Relaxed structures: PbSiC2

In PbSiC2, one Si atom in 9 (site 2 of 3) was replaced by Al or Ga. All runs used one cell of 36 atoms, in which the atoms and the lattice relaxed.

PbSiC2 (P3m1), relaxed in r2SCAN (VASP):
{"group": "P3m1", "cell": {"a": 3.395, "c": 16.967}, "sites": [["C", "1a", 0, 0, 0.3955], ["C", "1a", 0, 0, 0.8749], ["C", "1b", "1/3", "2/3", 0.2024], ["C", "1b", "1/3", "2/3", 0.5396], ["C", "1c", "2/3", "1/3", 0.0624], ["C", "1c", "2/3", "1/3", 0.6825], ["Pb", "1a", 0, 0, 0.0064], ["Pb", "1b", "1/3", "2/3", 0.3388], ["Pb", "1c", "2/3", "1/3", 0.8191], ["Si", "1a", 0, 0, 0.5039], ["Si", "1b", "1/3", "2/3", 0.6503], ["Si", "1c", "2/3", "1/3", 0.1704]]}

Al substituting for Si (site 2 of 3) in PbSiC2 (P3m1), 1 in 9, spin-polarized, relaxed in r2SCAN (VASP):
{"group": "P31m", "cell": {"a": 5.885, "c": 17.049}, "sites": [["Al", "1a", 0, 0, 0.8267], ["C", "1a", 0, 0, 0.3176], ["C", "1a", 0, 0, 0.9422], ["C", "2b", "1/3", "2/3", 0.3183], ["C", "2b", "1/3", "2/3", 0.9364], ["C", "3c", 0, 0.3319, 0.6039], ["C", "3c", 0, 0.3359, 0.1255], ["C", "3c", 0, 0.6478, 0.7965], ["C", "3c", 0, 0.6667, 0.4603], ["Pb", "1a", 0, 0, 0.1808], ["Pb", "2b", "1/3", "2/3", 0.1828], ["Pb", "3c", 0, 0.3346, 0.9939], ["Pb", "3c", 0, 0.665, 0.6625], ["Si", "2b", "1/3", "2/3", 0.8261], ["Si", "3c", 0, 0.3325, 0.4961], ["Si", "3c", 0, 0.6668, 0.3503]]}

Al substituting for Si (site 2 of 3) in PbSiC2 (P3m1), 1 in 9, spin-polarized, relaxed in PBEsol (VASP):
{"group": "P31m", "cell": {"a": 5.868, "c": 16.992}, "sites": [["Al", "1a", 0, 0, 0.8264], ["C", "1a", 0, 0, 0.3172], ["C", "1a", 0, 0, 0.9425], ["C", "2b", "1/3", "2/3", 0.318], ["C", "2b", "1/3", "2/3", 0.9367], ["C", "3c", 0, 0.3318, 0.6043], ["C", "3c", 0, 0.3359, 0.1256], ["C", "3c", 0, 0.6474, 0.7963], ["C", "3c", 0, 0.6666, 0.4604], ["Pb", "1a", 0, 0, 0.1809], ["Pb", "2b", "1/3", "2/3", 0.1829], ["Pb", "3c", 0, 0.3347, 0.9942], ["Pb", "3c", 0, 0.665, 0.6628], ["Si", "2b", "1/3", "2/3", 0.8259], ["Si", "3c", 0, 0.3325, 0.4958], ["Si", "3c", 0, 0.6668, 0.3498]]}

Ga substituting for Si (site 2 of 3) in PbSiC2 (P3m1), 1 in 9, spin-polarized, relaxed in r2SCAN (VASP):
{"group": "P31m", "cell": {"a": 5.889, "c": 17.058}, "sites": [["C", "1a", 0, 0, 0.3176], ["C", "1a", 0, 0, 0.9434], ["C", "2b", "1/3", "2/3", 0.3184], ["C", "2b", "1/3", "2/3", 0.9363], ["C", "3c", 0, 0.3315, 0.6038], ["C", "3c", 0, 0.3362, 0.1257], ["C", "3c", 0, 0.6432, 0.7958], ["C", "3c", 0, 0.6666, 0.4603], ["Ga", "1a", 0, 0, 0.8267], ["Pb", "1a", 0, 0, 0.1808], ["Pb", "2b", "1/3", "2/3", 0.183], ["Pb", "3c", 0, 0.3353, 0.9941], ["Pb", "3c", 0, 0.6648, 0.6622], ["Si", "2b", "1/3", "2/3", 0.8261], ["Si", "3c", 0, 0.3323, 0.4961], ["Si", "3c", 0, 0.6668, 0.3503]]}

Ga substituting for Si (site 2 of 3) in PbSiC2 (P3m1), 1 in 9, spin-polarized, relaxed in PBEsol (VASP):
{"group": "P31m", "cell": {"a": 5.87, "c": 17.0}, "sites": [["C", "1a", 0, 0, 0.3172], ["C", "1a", 0, 0, 0.9434], ["C", "2b", "1/3", "2/3", 0.3181], ["C", "2b", "1/3", "2/3", 0.9367], ["C", "3c", 0, 0.3314, 0.6042], ["C", "3c", 0, 0.3361, 0.1258], ["C", "3c", 0, 0.6444, 0.7958], ["C", "3c", 0, 0.6665, 0.4604], ["Ga", "1a", 0, 0, 0.8267], ["Pb", "1a", 0, 0, 0.1809], ["Pb", "2b", "1/3", "2/3", 0.183], ["Pb", "3c", 0, 0.3353, 0.9944], ["Pb", "3c", 0, 0.6648, 0.6625], ["Si", "2b", "1/3", "2/3", 0.826], ["Si", "3c", 0, 0.3323, 0.4957], ["Si", "3c", 0, 0.6668, 0.3498]]}
